Relaxed structures: NbPdSi

Films of NbPdSi with (001) faces were cut to different thicknesses. Each has the bulk's composition, and bare surfaces. Indices refer to the conventional cell of the ordered crystal (Pnma). The in-plane lattice was held at the bulk's, and all atoms relaxed.

The (001) surface of NbPdSi (Pnma), 3.7 Å film, relaxed in PBEsol (VASP):
6
Lattice="6.4036 0 0 0 3.7442 0 0 0 15.4446" pbc="T T F"
Si 1.371 0.936 6.643
Nb 3.391 2.808 6.803
Pd 5.489 0.936 7.396
Pd 0.915 2.808 8.049
Nb 3.012 0.936 8.642
Si 5.033 2.808 8.801

The (001) surface of NbPdSi (Pnma), 7.4 Å film, relaxed in PBEsol (VASP):
12
Lattice="6.4036 0 0 0 3.7442 0 0 0 19.151" pbc="T T F"
Si 1.475 0.936 6.655
Nb 3.347 2.808 6.698
Pd 5.471 0.936 7.252
Pd 0.939 2.808 8.156
Si 4.963 2.808 8.722
Nb 3.016 0.936 8.901
Nb 6.218 0.936 10.25
Si 1.762 2.808 10.429
Pd 4.141 2.808 10.995
Pd 2.269 0.936 11.899
Si 4.677 0.936 12.496
Nb 0.145 2.808 12.453

The (001) surface of NbPdSi (Pnma), 11.1 Å film, relaxed in PBEsol (VASP):
18
Lattice="6.4036 0 0 0 3.7442 0 0 0 22.8574" pbc="T T F"
Si 1.471 0.936 6.639
Nb 3.341 2.808 6.696
Pd 5.485 0.936 7.248
Pd 0.943 2.808 8.165
Si 4.962 2.808 8.698
Nb 3.009 0.936 8.882
Nb 6.225 0.936 10.194
Si 1.715 2.808 10.444
Pd 4.145 2.808 10.979
Pd 2.259 0.936 11.878
Si 4.688 0.936 12.414
Nb 0.179 2.808 12.663
Nb 3.395 2.808 13.976
Si 1.442 0.936 14.159
Pd 5.46 0.936 14.692
Pd 0.918 2.808 15.609
Nb 3.063 0.936 16.161
Si 4.932 2.808 16.218

The (001) surface of NbPdSi (Pnma), 14.8 Å film, relaxed in PBEsol (VASP):
24
Lattice="6.4036 0 0 0 3.7442 0 0 0 26.5637" pbc="T T F"
Si 1.476 0.936 6.641
Nb 3.344 2.808 6.699
Pd 5.487 0.936 7.25
Pd 0.945 2.808 8.163
Si 4.962 2.808 8.694
Nb 3.006 0.936 8.883
Nb 6.225 0.936 10.187
Si 1.706 2.808 10.445
Pd 4.144 2.808 10.978
Pd 2.256 0.936 11.882
Si 4.691 0.936 12.397
Nb 0.181 2.808 12.656
Nb 3.383 2.808 13.908
Si 1.489 0.936 14.167
Pd 5.458 0.936 14.682
Pd 0.942 2.808 15.586
Si 4.908 2.808 16.118
Nb 3.023 0.936 16.377
Nb 6.207 0.936 17.68
Si 1.76 2.808 17.87
Pd 4.146 2.808 18.401
Pd 2.285 0.936 19.314
Si 4.678 0.936 19.923
Nb 0.142 2.808 19.865
